Computed properties of PtRh2Al3 (Cmmm)

This crystal was derived from IrRh2Al3 (Cmmm; itself made from RhAl by substitution) by replacing Ir by Pt.

VASP relaxed the cell in PBE, with PBE PAW potentials (Al, Rh_pv, Pt), a 450 eV cutoff, Gaussian smearing of 0.1 eV. A copy was also relaxed with the machine-learned potential PET-OMAD-S.

Computing times, on virtual CPUs of a shared server
Method | k-points | One run
PBE (VASP) | 10×10×13 | 3 min on 1 CPU
r2SCAN (VASP) | 10×10×13 | 2.9 min on 4 CPUs
PET-OMAD-S | n/a | under 1 s on 1 CPU
One run is the wall time to compute the 6-atom cell from scratch, at fixed geometry with those k-points, plus any analysis of its bands, orbitals and charges, which differs between methods.

The plasma energy is the unscreened one, from the bands' slopes on the Fermi surface, which was sampled on a fine grid of its own, and not on the k-mesh. It is not the plasmon's energy, which is shifted by transitions between bands. Among metals that have been measured, Drude fits to optical data mostly come within 10% of such values for simple and noble metals. They are up to about 40% lower for transition metals and their compounds, and lower still for strongly correlated ones. The mean over directions is a root mean square. Spin-orbit coupling can matter with Pt: in tests on metals with 5d elements, it lowered the plasma energy by 5% typically and 17% at most. The product ρλ of resistivity and mean free path follows from the Fermi surface alone, which was sampled on a fine grid of its own, and not on the k-mesh. It assumes one mean free path λ for all electrons, and gives neither ρ nor λ by itself. The smaller it is, the less resistivity a thin film's or wire's surfaces add. As a guide to real films it is rough: among metals that have been measured, fits to resistivity against thickness match it for some, and are larger for most, at times tenfold. The mean over directions is a harmonic one. Spin-orbit coupling can matter with Pt: in tests on W and Pt, it raised ρλ by 10 to 25%.

Property | Method and value
Formation energy (eV/atom) | PBE gives −1.031, PET-OMAD-S gives −1.050
Volume per atom (Å³) | PBE gives 13.93, PET-OMAD-S gives 13.51
Drude plasma energy (mean over directions), in eV | PBE gives 5.86
Resistivity times mean free path, ρλ (mean over directions), in 10⁻¹⁶ Ω m² | PBE gives 13.0

It has no band gap in PBE.

At 0 K, PET-OMAD-S finds no imaginary vibration in a supercell of 12 atoms.

The crystal is orthorhombic (Cmmm). Its primitive cell in extended XYZ format, in Å:
6
Lattice="2.059 -6.1782 0 2.059 6.1782 0 0 0 3.2841" pbc="T T T"
Al 2.059 4.071 0
Al 2.059 0 0
Al 2.059 -4.071 0
Rh 2.059 -2.038 1.642
Rh 2.059 2.038 1.642
Pt 0 0 1.642